Crystal record: PbTaSbO6 (F-43m)

PbTaSbO6 was modelled from CaTaNbO6 (F-43m; itself made from CaTa2O6 by substitution) by replacing Nb by Sb, then replacing Ca by Pb.

Method
Structure relaxed by PBEsol in the program Quantum ESPRESSO. Also run on that structure: the hybrid HSE03 (VASP) and r2SCAN (VASP). Relaxed separately: the machine-learned potential SevenNet-0+D3(BJ).

Computing times, on virtual CPUs of a shared server
Method | k-points | One run
PBEsol (Quantum ESPRESSO) | 6×6×6 | 2.1 min on 2 CPUs
r2SCAN (VASP) | 6×6×6 | not given
HSE03 (VASP) | 3×3×3 | not given
SevenNet-0+D3(BJ) | n/a | under 1 s on 1 CPU
One run is the wall time to compute the 9-atom cell from scratch, at fixed geometry with those k-points, plus any analysis of its bands, orbitals and charges, which differs between methods.

The HSE03 k-mesh misses a band edge, which was reached by a step of 0.65 eV along the PBEsol bands. Spin-orbit coupling is left out of the properties listed below, though the crystal holds Pb.

Structure
Cubic, F-43m (No. 216), with a = 7.896 Å
O 24g (0.000, 1/4, 1/4)
Pb 4b (0, 0, 1/2)
Sb 4d (1/4, 1/4, 3/4)
Ta 4c (1/4, 1/4, 1/4)

Properties
Property | Method and value
Band gap (eV) | PBEsol gives 2.80, HSE03 gives 4.21, r2SCAN gives 3.34
Formation energy (eV/atom) | PBEsol gives −1.920, SevenNet-0+D3(BJ) gives −1.946
Volume per atom (Å³) | PBEsol gives 13.67, SevenNet-0+D3(BJ) gives 13.89
Bulk modulus (GPa) | SevenNet-0+D3(BJ) gives 187
Harmonic-mean electron mass (m_e) | PBEsol gives 0.356

In PBEsol the gap is nearly direct; the valence edge is mainly O p.

Stability
At 0 K, SevenNet-0+D3(BJ) finds it unstable, with imaginary vibration at the zone centre (down to 82i cm⁻¹).